Relaxed structures: ScInS3

In ScInS3, one S atom in 18 (next to 2 In and 1 Sc) was replaced by P, Cl or Sb. All runs used one cell of 30 atoms, in which the atoms and the lattice relaxed.

ScInS3 (Cc), relaxed in r2SCAN+D3(BJ):
{"group": "Cc", "cell": {"a": 3.866, "b": 19.001, "c": 6.326, "beta": 90.01}, "sites": [["In", "4a", 0.5, 0.1104, 0.9388], ["S", "4a", 0, 0.2738, 0.2335], ["S", "4a", 0.0001, 0.3922, 0.8182], ["S", "4a", 0.4999, 0.4397, 0.2538], ["Sc", "4a", 0, 0.1699, 0.5004]]}

ScInS3 (Cc), relaxed in rVV10:
{"group": "Cc", "cell": {"a": 3.91, "b": 19.049, "c": 6.4, "beta": 90.01}, "sites": [["In", "4a", 0.0001, 0.3915, 0.5595], ["S", "4a", 0.0001, 0.0587, 0.2495], ["S", "4a", 0.4999, 0.1066, 0.6783], ["S", "4a", 0.5, 0.2264, 0.2675], ["Sc", "4a", 0.4999, 0.3298, 0.0006]]}

ScInS3 (started in Cc), relaxed in HSE06+D3(BJ):
{"group": "Cmc2_1", "cell": {"a": 3.839, "b": 18.573, "c": 6.266}, "sites": [["In", "4a", 0, 0.3911, 0.5606], ["S", "4a", 0, 0.058, 0.2469], ["S", "4a", 0, 0.2734, 0.7682], ["S", "4a", 0, 0.3947, 0.1805], ["Sc", "4a", 0, 0.169, 0.499]]}

P substituting for S (next to 2 In and 1 Sc) in ScInS3 (Cc), 1 in 18, spin-polarized, relaxed in r2SCAN+D3(BJ):
30
Lattice="-3.8736 -0.0318 6.314 -7.7452 0.0356 -6.3127 5.8124 -9.5085 0.048" pbc="T T T"
S -5.823 -2.039 -5.116
S -1.9 -8.323 -4.765
S -3.891 -5.229 -4.667
Sc -1.937 -6.261 -3.185
Sc -5.809 -6.085 -3.093
In -5.812 -1.952 -2.72
S -3.914 -7.403 -2.045
S -0.018 -7.387 -1.984
S -1.957 -4.271 -1.467
S -5.801 -4.2 -1.451
S -7.765 -1.097 -1.531
S -3.856 -1.082 -1.527
Sc 0.007 -3.274 0.015
Sc -7.772 -3.228 0.046
Sc -3.851 -3.217 0.047
In 3.805 -7.561 0.404
In 0.079 -7.54 0.434
In -3.871 -7.389 0.361
S -5.818 -2.064 1.199
S -1.91 -2.064 1.191
S -1.971 -8.362 1.546
P 1.945 -8.688 1.624
S 0.013 -5.256 1.673
S -3.866 -5.198 1.69
Sc -1.933 -6.323 3.151
In -5.805 -2.084 3.599
In -1.936 -2.099 3.591
S 0.06 -7.418 4.291
S -1.924 -4.311 4.846
S -3.867 -1.171 4.783

P substituting for S (next to 2 In and 1 Sc) in ScInS3 (Cc), 1 in 18, spin-polarized, relaxed in rVV10:
30
Lattice="-3.9163 -0.0376 6.3927 -7.8313 0.0426 -6.3919 5.8779 -9.5413 0.0579" pbc="T T T"
S -5.888 -2.012 -5.198
S -1.92 -8.371 -4.806
S -3.934 -5.233 -4.712
Sc -1.959 -6.277 -3.22
Sc -5.872 -6.078 -3.12
In -5.878 -1.907 -2.762
S -3.962 -7.444 -2.095
S -0.018 -7.431 -2.033
S -1.976 -4.296 -1.469
S -5.867 -4.206 -1.453
S -7.854 -1.071 -1.522
S -3.894 -1.06 -1.519
Sc 0.008 -3.294 0.029
Sc -7.858 -3.246 0.065
Sc -3.893 -3.239 0.06
In 0.088 -7.605 0.426
In 3.841 -7.636 0.393
In -3.914 -7.446 0.353
S -5.878 -2.044 1.202
S -1.934 -2.048 1.193
S -1.993 -8.414 1.584
P 1.966 -8.739 1.68
S 0.014 -5.264 1.707
S -3.909 -5.21 1.722
Sc -1.953 -6.345 3.195
In -5.869 -2.077 3.642
In -1.955 -2.092 3.635
S 0.068 -7.464 4.317
S -1.944 -4.341 4.924
S -3.909 -1.157 4.865

P substituting for S (next to 2 In and 1 Sc) in ScInS3 (Cc), 1 in 18, spin-polarized, relaxed in HSE06+D3(BJ):
30
Lattice="-3.846 -0.0323 6.253 -7.689 0.0361 -6.2512 5.7706 -9.2882 0.0491" pbc="T T T"
S -5.78 -1.946 -5.076
S -1.886 -8.176 -4.711
S -3.859 -5.098 -4.612
Sc -1.925 -6.13 -3.154
Sc -5.766 -5.971 -3.076
In -5.77 -1.872 -2.697
S -3.885 -7.283 -2.033
S -0.019 -7.265 -1.968
S -7.712 -1.027 -1.512
S -3.829 -1.009 -1.503
S -1.943 -4.177 -1.445
S -5.759 -4.107 -1.43
Sc 0.007 -3.18 0.011
Sc -7.711 -3.134 0.038
Sc -3.826 -3.127 0.04
In 0.074 -7.392 0.432
In 3.782 -7.413 0.397
In -3.843 -7.248 0.356
S -5.773 -1.965 1.179
S -1.898 -1.967 1.169
S -1.957 -8.217 1.54
P 1.933 -8.52 1.63
S -3.837 -5.073 1.688
S 0.006 -5.126 1.672
Sc -1.919 -6.195 3.123
In -5.765 -2.002 3.562
In -1.924 -2.023 3.551
S 0.062 -7.301 4.241
S -3.838 -1.101 4.743
S -1.91 -4.22 4.809

Cl substituting for S (next to 2 In and 1 Sc) in ScInS3 (Cc), 1 in 18, spin-polarized, relaxed in r2SCAN+D3(BJ):
30
Lattice="-3.8703 -0.0698 6.4102 -7.6956 0.0756 -6.3829 5.7875 -9.4402 0.0921" pbc="T T T"
S -5.753 -1.922 -5.107
S -1.955 -8.251 -4.83
S -3.86 -5.11 -4.586
Sc -1.901 -6.252 -3.148
Sc -5.776 -6.149 -3.08
In -5.783 -2.086 -2.701
S 0.059 -7.524 -2.12
S -3.865 -7.425 -1.997
S -7.725 -1.165 -1.525
S -3.827 -1.191 -1.526
S -1.895 -4.353 -1.353
S -5.795 -4.291 -1.353
Sc -7.715 -3.173 0.131
Sc -3.838 -3.225 0.115
Sc 0.015 -3.174 0.101
In -0.2 -6.981 0.224
In 3.998 -7.182 0.28
In -3.87 -7.374 0.426
S -5.764 -2.037 1.292
S -1.932 -2.022 1.273
Cl 1.886 -8.146 1.436
S -1.865 -8.238 1.536
S -3.882 -5.187 1.79
S 0.014 -5.088 1.886
Sc -1.935 -6.269 3.232
In -1.935 -2.254 3.676
In -5.782 -2.234 3.694
S 0.011 -7.556 4.315
S -3.852 -1.247 4.848
S -1.951 -4.41 5.068

Cl substituting for S (next to 2 In and 1 Sc) in ScInS3 (Cc), 1 in 18, spin-polarized, relaxed in rVV10:
30
Lattice="-3.9123 -0.0931 6.4909 -7.7861 0.0997 -6.4674 5.8545 -9.4444 0.1301" pbc="T T T"
S -5.818 -1.879 -5.178
S -1.972 -8.272 -4.856
S -3.907 -5.101 -4.63
Sc -1.921 -6.234 -3.175
Sc -5.844 -6.138 -3.104
In -5.848 -2.019 -2.728
S 0.06 -7.559 -2.189
S -3.906 -7.441 -2.036
S -7.816 -1.127 -1.492
S -3.871 -1.145 -1.491
S -1.917 -4.351 -1.35
S -5.857 -4.287 -1.352
Sc -3.885 -3.228 0.141
Sc 0.014 -3.182 0.133
In -0.197 -7.017 0.217
Sc -7.802 -3.186 0.156
In 4.037 -7.251 0.284
In -3.911 -7.417 0.429
S -5.834 -2.014 1.307
S -1.957 -1.995 1.288
Cl 1.906 -8.206 1.523
S -1.889 -8.277 1.591
S -3.923 -5.184 1.834
S 0.015 -5.08 1.949
Sc -1.956 -6.278 3.288
In -1.955 -2.228 3.733
In -5.847 -2.197 3.751
S 0.009 -7.609 4.347
S -3.892 -1.232 4.963
S -1.974 -4.437 5.157

Sb substituting for S (next to 2 In and 1 Sc) in ScInS3 (Cc), 1 in 18, spin-polarized, relaxed in r2SCAN+D3(BJ):
30
Lattice="-3.8917 -0.0914 6.3153 -7.7816 0.089 -6.3142 5.8345 -9.7586 0.1297" pbc="T T T"
S -5.855 -2.085 -5.057
S -1.878 -8.4 -4.768
S -3.896 -5.294 -4.643
Sc -1.943 -6.371 -3.169
Sc -5.835 -6.134 -3.092
In -5.848 -2.027 -2.656
S -3.943 -7.494 -2.038
S -0.026 -7.494 -1.97
S -7.813 -1.181 -1.475
S -3.873 -1.175 -1.465
S -1.967 -4.391 -1.41
S -5.835 -4.283 -1.407
Sc 0.013 -3.388 0.073
Sc -7.818 -3.335 0.102
Sc -3.875 -3.348 0.098
In 3.859 -7.676 0.402
In -3.888 -7.49 0.37
In 0.041 -7.658 0.453
S -5.855 -2.215 1.271
S -1.916 -2.219 1.258
S -2.015 -8.497 1.557
Sb 1.958 -9.14 1.747
S -0.005 -5.376 1.709
S -3.886 -5.321 1.736
Sc -1.951 -6.489 3.178
In -5.843 -2.274 3.674
In -1.941 -2.279 3.663
S 0.079 -7.564 4.284
S -3.891 -1.337 4.834
S -1.933 -4.484 4.905

Sb substituting for S (next to 2 In and 1 Sc) in ScInS3 (Cc), 1 in 18, spin-polarized, relaxed in rVV10:
30
Lattice="-3.9326 -0.1167 6.3959 -7.8664 0.1176 -6.3966 5.9002 -9.7666 0.173" pbc="T T T"
S -5.919 -2.019 -5.116
S -1.9 -8.421 -4.808
S -3.937 -5.269 -4.677
Sc -1.966 -6.37 -3.199
Sc -5.897 -6.079 -3.11
In -5.909 -1.943 -2.672
In -1.976 -2.16 -2.648
S -4 -7.515 -2.087
S -0.027 -7.527 -2.017
S -1.986 -4.404 -1.392
S -5.9 -4.259 -1.39
S -7.903 -1.132 -1.439
S -3.906 -1.128 -1.42
Sc -3.914 -3.364 0.135
Sc 0.019 -3.391 0.107
Sc -7.903 -3.335 0.146
In 0.055 -7.707 0.448
In 3.891 -7.744 0.388
In -3.929 -7.542 0.364
S -5.913 -2.188 1.305
S -1.936 -2.194 1.287
S -2.035 -8.541 1.598
Sb 1.977 -9.181 1.84
S -0.004 -5.371 1.757
S -3.928 -5.328 1.783
Sc -1.97 -6.514 3.229
In -1.952 -2.285 3.733
S 0.096 -7.615 4.304
S -3.928 -1.325 4.933
S -1.949 -4.522 5.006

Sb substituting for S (next to 2 In and 1 Sc) in ScInS3 (Cc), 1 in 18, spin-polarized, relaxed in HSE06+D3(BJ):
30
Lattice="-3.8624 -0.0883 6.2544 -7.7234 0.0894 -6.2536 5.7937 -9.4922 0.1295" pbc="T T T"
S -5.809 -1.961 -5.017
S -1.871 -8.237 -4.718
S -3.855 -5.134 -4.586
Sc -1.93 -6.222 -3.14
Sc -5.788 -5.986 -3.079
In -5.799 -1.908 -2.634
S -0.029 -7.364 -1.96
S -3.917 -7.35 -2.025
S -7.758 -1.08 -1.459
S -1.95 -4.278 -1.388
S -5.792 -4.157 -1.391
S -3.838 -1.075 -1.434
Sc 0.019 -3.271 0.066
Sc -7.756 -3.211 0.091
Sc -3.847 -3.24 0.09
In 0.035 -7.47 0.446
In 3.835 -7.492 0.389
In -3.858 -7.335 0.367
S -1.896 -2.107 1.236
S -5.81 -2.105 1.255
S -1.995 -8.335 1.548
S -3.854 -5.178 1.734
S -0.018 -5.214 1.709
Sb 1.945 -8.919 1.751
Sc -1.936 -6.345 3.15
In -5.8 -2.169 3.641
In -1.923 -2.184 3.621
S 0.089 -7.428 4.228
S -3.856 -1.24 4.79
S -1.916 -4.374 4.869
